Relaxed structures: AlSb

Films of AlSb with (110) faces were cut to different thicknesses. Each has the bulk's composition, and bare surfaces. The in-plane lattice was held at the bulk's, and all atoms relaxed.

The (110) surface of AlSb (F-43m), 4.4 Å film, relaxed in PBE (VASP):
4
Lattice="6.2319 0 0 0 4.4066 0 0 0 15.1997" pbc="T T F"
Sb 1.811 0 6.217
Al 2.863 2.203 7.335
Al 5.979 0 7.865
Sb 4.927 2.203 8.983

The (110) surface of AlSb (F-43m), 8.8 Å film, relaxed in PBE (VASP):
8
Lattice="6.2319 0 0 0 4.4066 0 0 0 19.599" pbc="T T F"
Sb 1.525 0 6.205
Al 2.778 2.203 7.084
Al 0.196 0 8.563
Sb 4.849 2.203 8.771
Sb 1.733 0 10.828
Al 3.312 2.203 11.036
Al 5.894 0 12.515
Sb 4.641 2.203 13.394

The (110) surface of AlSb (F-43m), 13.2 Å film, relaxed in PBE (VASP):
12
Lattice="6.2319 0 0 0 4.4066 0 0 0 23.9984" pbc="T T F"
Sb 1.467 0 6.217
Al 2.73 2.203 7.067
Al 0.144 0 8.58
Sb 4.809 2.203 8.738
Sb 1.651 0 10.846
Al 3.222 2.203 10.941
Al 0.106 0 13.057
Sb 4.767 2.203 13.152
Sb 1.693 0 15.26
Al 3.26 2.203 15.418
Al 5.846 0 16.931
Sb 4.583 2.203 17.781

The (110) surface of AlSb (F-43m), 17.6 Å film, relaxed in PBE (VASP):
16
Lattice="6.2319 0 0 0 4.4066 0 0 0 28.3977" pbc="T T F"
Sb 1.438 0 6.217
Al 2.705 2.203 7.059
Al 0.122 0 8.585
Sb 4.786 2.203 8.727
Sb 1.623 0 10.855
Al 3.193 2.203 10.924
Al 0.077 0 13.07
Sb 4.751 2.203 13.122
Sb 1.635 0 15.275
Al 3.193 2.203 15.328
Al 0.077 0 17.474
Sb 4.739 2.203 17.542
Sb 1.67 0 19.671
Al 3.238 2.203 19.813
Al 5.821 0 21.339
Sb 4.554 2.203 22.18
